Relaxed structures: Nb2VS2Se4

In Nb2VS2Se4, every Nb atom was replaced by Ti or Hf. Each began in the structure of Nb2VS2Se4, and the atoms and the lattice relaxed within its symmetry.

Nb2VS2Se4 (P3m1), spin-polarized, unstable to distortion according to a learned potential, relaxed in rev-vdW-DF2 (VASP):
{"group": "P3m1", "cell": {"a": 3.361, "c": 19.122}, "sites": [["Nb", "1a", 0, 0, 0.3427], ["Nb", "1b", "1/3", "2/3", 0.6831], ["S", "1b", "1/3", "2/3", 0.0769], ["S", "1b", "1/3", "2/3", 0.9275], ["Se", "1a", 0, 0, 0.5932], ["Se", "1a", 0, 0, 0.7726], ["Se", "1b", "1/3", "2/3", 0.2533], ["Se", "1b", "1/3", "2/3", 0.4327], ["V", "1a", 0, 0, 0.0028]]}

Nb2VS2Se4 (P3m1), spin-polarized, unstable to distortion according to a learned potential, relaxed in r2SCAN+D3(BJ) (VASP):
{"group": "P3m1", "cell": {"a": 3.374, "c": 19.333}, "sites": [["Nb", "1a", 0, 0, 0.345], ["Nb", "1b", "1/3", "2/3", 0.6823], ["S", "1b", "1/3", "2/3", 0.0749], ["S", "1b", "1/3", "2/3", 0.927], ["Se", "1a", 0, 0, 0.5947], ["Se", "1a", 0, 0, 0.7696], ["Se", "1b", "1/3", "2/3", 0.2576], ["Se", "1b", "1/3", "2/3", 0.4327], ["V", "1a", 0, 0, 0.001]]}

Ti2VS2Se4 (P3m1), spin-polarized, unstable to distortion according to a learned potential, relaxed in rev-vdW-DF2 (VASP):
{"group": "P3m1", "cell": {"a": 3.373, "c": 18.873}, "sites": [["S", "1b", "1/3", "2/3", 0.078], ["S", "1b", "1/3", "2/3", 0.9269], ["Se", "1a", 0, 0, 0.5951], ["Se", "1a", 0, 0, 0.769], ["Se", "1b", "1/3", "2/3", 0.2567], ["Se", "1b", "1/3", "2/3", 0.4306], ["Ti", "1a", 0, 0, 0.3432], ["Ti", "1b", "1/3", "2/3", 0.6822], ["V", "1a", 0, 0, 0.003]]}

Ti2VS2Se4 (P3m1), held on the lattice of Nb2VS2Se4, spin-polarized, relaxed in rev-vdW-DF2 (VASP):
{"group": "P3m1", "cell": {"a": 3.362, "c": 19.137}, "sites": [["S", "1b", "1/3", "2/3", 0.0769], ["S", "1b", "1/3", "2/3", 0.9272], ["Se", "1a", 0, 0, 0.596], ["Se", "1a", 0, 0, 0.7681], ["Se", "1b", "1/3", "2/3", 0.258], ["Se", "1b", "1/3", "2/3", 0.4302], ["Ti", "1a", 0, 0, 0.3437], ["Ti", "1b", "1/3", "2/3", 0.6822], ["V", "1a", 0, 0, 0.0024]]}

Ti2VS2Se4 (P3m1), held on the lattice of Nb2VS2Se4, spin-polarized, relaxed in r2SCAN+D3(BJ) (VASP):
{"group": "P3m1", "cell": {"a": 3.374, "c": 19.33}, "sites": [["S", "1b", "1/3", "2/3", 0.0747], ["S", "1b", "1/3", "2/3", 0.9266], ["Se", "1a", 0, 0, 0.5973], ["Se", "1a", 0, 0, 0.7656], ["Se", "1b", "1/3", "2/3", 0.262], ["Se", "1b", "1/3", "2/3", 0.4304], ["Ti", "1a", 0, 0, 0.346], ["Ti", "1b", "1/3", "2/3", 0.6815], ["V", "1a", 0, 0, 0.0007]]}
